Relaxed structures: YGa3Al2N6

In YGa3Al2N6, a fraction x of the Y atoms was replaced by Sc. Every composition used one cell of 24 atoms with 2 of these sites, and the atoms and the lattice relaxed.

YGa3Al2N6 (P2), relaxed in r2SCAN (VASP):
{"group": "P2", "cell": {"a": 4.562, "b": 4.602, "c": 7.261, "beta": 108.31}, "sites": [["Al", "2e", 0.3267, 0.0001, 0.6534], ["Ga", "1a", 0, 0.9998, 0], ["Ga", "2e", 0.1711, 0.5, 0.3422], ["N", "1b", 0, 0.2466, 0.5], ["N", "1d", 0.5, 0.7535, 0.5], ["N", "2e", 0.1421, 0.7785, 0.8102], ["N", "2e", 0.3319, 0.2214, 0.1897], ["Y", "1c", 0.5, 0.5, 0]]}

YGa3Al2N6 (started in P2), relaxed in PBEsol (VASP) (doubtful: it relaxed to a cell whose proportions differ from the given one's by over 8%):
{"group": "C222", "cell": {"a": 4.558, "b": 13.763, "c": 4.593}, "sites": [["Al", "4g", 0, 0.3269, 0], ["Ga", "2a", 0, 0, 0], ["Ga", "4h", 0, 0.1709, 0.5], ["N", "4k", 0.25, 0.25, 0.2481], ["N", "8l", 0.2364, 0.0944, 0.7775], ["Y", "2c", 0, 0.5, 0.5]]}

YScGa6Al4N12 (C2), relaxed in PBEsol (VASP) (doubtful: it relaxed to a cell whose proportions differ from the given one's by over 8%):
{"group": "C2", "cell": {"a": 9.05, "b": 9.116, "c": 7.209, "beta": 108.31}, "sites": [["Al", "4c", 0.0856, 0.2478, 0.3438], ["Al", "4c", 0.086, 0.7522, 0.3431], ["Ga", "4c", 0.1636, 0.0002, 0.6624], ["Ga", "4c", 0.1664, 0.4998, 0.6576], ["Ga", "4c", 0.2495, 0.25, 0.9964], ["N", "2b", 0, 0.1251, 0.5], ["N", "2b", 0, 0.629, 0.5], ["N", "4c", 0.082, 0.8668, 0.8228], ["N", "4c", 0.0846, 0.3617, 0.8086], ["N", "4c", 0.1718, 0.1331, 0.1789], ["N", "4c", 0.1786, 0.6385, 0.1894], ["N", "4c", 0.2494, 0.8729, 0.5042], ["Sc", "2a", 0, 0.0006, 0], ["Y", "2a", 0, 0.499, 0]]}

ScGa3Al2N6 (P2), relaxed in r2SCAN (VASP):
{"group": "P2", "cell": {"a": 4.497, "b": 4.531, "c": 7.175, "beta": 108.26}, "sites": [["Al", "2e", 0.3295, 0, 0.6591], ["Ga", "1a", 0, 0.9999, 0], ["Ga", "2e", 0.1694, 0.5001, 0.3388], ["N", "1b", 0, 0.242, 0.5], ["N", "1d", 0.5, 0.758, 0.5], ["N", "2e", 0.1569, 0.7666, 0.8196], ["N", "2e", 0.3372, 0.2333, 0.1804], ["Sc", "1c", 0.5, 0.4999, 0]]}

ScGa3Al2N6 (started in P2), relaxed in PBEsol (VASP) (doubtful: it relaxed to a cell whose proportions differ from the given one's by over 8%):
{"group": "C222", "cell": {"a": 4.492, "b": 13.606, "c": 4.523}, "sites": [["Al", "4h", 0, 0.3298, 0.5], ["Ga", "2d", 0, 0, 0.5], ["Ga", "4g", 0, 0.1691, 0], ["N", "4k", 0.25, 0.25, 0.7436], ["N", "8l", 0.2466, 0.0897, 0.2655], ["Sc", "2b", 0, 0.5, 0]]}
